Co2Ni3CuAl6 (Cm)

The starting structure is that of NiAl (Pm-3m), with 1/3 of the Ni replaced by Co and 1/6 of the Ni replaced by Cu in one ordered arrangement.

How was it computed?
PBE: plane-wave DFT (VASP), gave the structure
PET-OMat-S: machine-learned potential, relaxed for itself

Computing times, on virtual CPUs of a shared server
Method | k-points | One run
PBE (VASP) | 9×9×9 | 3.3 min on 12 CPUs
r2SCAN+rVV10 (VASP) | 9×9×9 | 16 min on 16 CPUs
PET-OMat-S | n/a | under 1 s on 1 CPU
One run is the wall time to compute the 12-atom cell from scratch, at fixed geometry with those k-points, plus any analysis of its bands, orbitals and charges, which differs between methods.

The density of states is a broadened average over interpolated bands, and can be 20% or more from the value at the Fermi level itself. The properties listed below are for a state with no moment on Co or Ni. The k-mesh alone can make changes of about 3% in the density of states, so its trend here is hardly resolved.

Where are the atoms?
The crystal is monoclinic (Cm). Its primitive cell in POSCAR format:
Co2Ni3CuAl6
1.0
0 4.1004 0
3.5892 -2.0502 -5.0215
-3.4849 -2.0502 -5.0212
Al Co Ni Cu
6 2 3 1
Direct
0.7521 0.7528 0.7514
0.0857 0.4179 0.7536
0.9153 0.5871 0.2435
0.4147 0.076 0.7533
0.248 0.2469 0.2491
0.5841 0.9193 0.2488
0.3306 0.6645 0.9966
0.1674 0.8342 0.5006
0.0011 0.9981 0.004
0.6688 0.3366 0.001
0.8329 0.1627 0.5031
0.4994 0.5038 0.4949

What does the calculation predict?
Formation energy (eV/atom): PBE gives −0.556, PET-OMat-S gives −0.553
Volume per atom (Å³): PBE gives 12.14, PET-OMat-S gives 12.08
Bulk modulus (GPa): PET-OMat-S gives 155
Density of states within 0.4 eV of E_F (states/eV per atom): PBE gives 0.52

It has no band gap in PBE, and the states at the Fermi level are mainly Co d and Ni d. The force field EAM disagrees on the bulk modulus, giving 102 GPa.

What is known of its stability?
At 0 K, PET-OMat-S finds no imaginary vibration in a supercell of 24 atoms.